Relaxed structures: Ta2NbTe6

Biaxial strain was applied to Ta2NbTe6 in the (100) plane. Positive strain is tensile. Indices refer to the conventional cell of the ordered crystal (Cm). The atoms and the rest of the lattice relaxed, so that the only stress is the imposed one.

Ta2NbTe6 (Cm), relaxed in PBE+D3(BJ) (VASP):
{"group": "Cm", "cell": {"a": 14.478, "b": 3.598, "c": 9.211, "beta": 109.7}, "sites": [["Nb", "2a", 0.3625, 0, 0.7119], ["Ta", "2a", 0.1376, 0.5, 0.2885], ["Ta", "2a", 0.4999, 0.5, 0.9993], ["Te", "2a", 0.0008, 0, 0.3121], ["Te", "2a", 0.1515, 0.5, 0.0063], ["Te", "2a", 0.2015, 0.5, 0.6215], ["Te", "2a", 0.2978, 0, 0.3783], ["Te", "2a", 0.3487, 0, 0.9937], ["Te", "2a", 0.4996, 0.5, 0.6884]]}

Ta2NbTe6 (Cm), -0.75% biaxial strain in the (100) plane, relaxed in PBE+D3(BJ) (VASP):
{"group": "Cm", "cell": {"a": 14.54, "b": 3.572, "c": 9.138, "beta": 109.21}, "sites": [["Nb", "2a", 0.3624, 0, 0.7118], ["Ta", "2a", 0.1378, 0.5, 0.2885], ["Ta", "2a", 0.5, 0.5, 0.9995], ["Te", "2a", 0.0013, 0, 0.3141], ["Te", "2a", 0.151, 0.5, 0.0036], ["Te", "2a", 0.2019, 0.5, 0.623], ["Te", "2a", 0.2974, 0, 0.3767], ["Te", "2a", 0.3493, 0, 0.9963], ["Te", "2a", 0.499, 0.5, 0.6865]]}

Ta2NbTe6 (Cm), +0.75% biaxial strain in the (100) plane, relaxed in PBE+D3(BJ) (VASP):
{"group": "Cm", "cell": {"a": 14.411, "b": 3.626, "c": 9.276, "beta": 110.14}, "sites": [["Nb", "2a", 0.3628, 0, 0.7119], ["Ta", "2a", 0.1375, 0.5, 0.2886], ["Ta", "2a", 0.4997, 0.5, 0.9991], ["Te", "2a", 0.0002, 0, 0.6901], ["Te", "2a", 0.0002, 0, 0.3102], ["Te", "2a", 0.1521, 0.5, 0.0089], ["Te", "2a", 0.2011, 0.5, 0.6202], ["Te", "2a", 0.2983, 0, 0.3797], ["Te", "2a", 0.3482, 0, 0.9912]]}

Ta2NbTe6 (Cm), +1.5% biaxial strain in the (100) plane, relaxed in PBE+D3(BJ) (VASP):
{"group": "Cm", "cell": {"a": 14.352, "b": 3.653, "c": 9.343, "beta": 110.61}, "sites": [["Nb", "2a", 0.3628, 0, 0.7119], ["Ta", "2a", 0.1374, 0.5, 0.2885], ["Ta", "2a", 0.4998, 0.5, 0.9992], ["Te", "2a", 0.0005, 0, 0.692], ["Te", "2a", 0.1526, 0.5, 0.0113], ["Te", "2a", 0.2006, 0.5, 0.6187], ["Te", "2a", 0.2987, 0, 0.3811], ["Te", "2a", 0.3478, 0, 0.9889], ["Te", "2a", 0.4998, 0.5, 0.3084]]}

Ta2NbTe6 (Cm), +1.5% biaxial strain in the (100) plane, other dimensions held, relaxed in PBE+D3(BJ) (VASP):
{"group": "Cm", "cell": {"a": 14.499, "b": 3.653, "c": 9.346, "beta": 109.99}, "sites": [["Nb", "2a", 0.3625, 0, 0.7117], ["Ta", "2a", 0.1378, 0.5, 0.2888], ["Ta", "2a", 0.4996, 0.5, 0.999], ["Te", "2a", 0.0012, 0, 0.3089], ["Te", "2a", 0.151, 0.5, 0.0099], ["Te", "2a", 0.2019, 0.5, 0.6195], ["Te", "2a", 0.2974, 0, 0.3803], ["Te", "2a", 0.3492, 0, 0.9904], ["Te", "2a", 0.4993, 0.5, 0.6914]]}
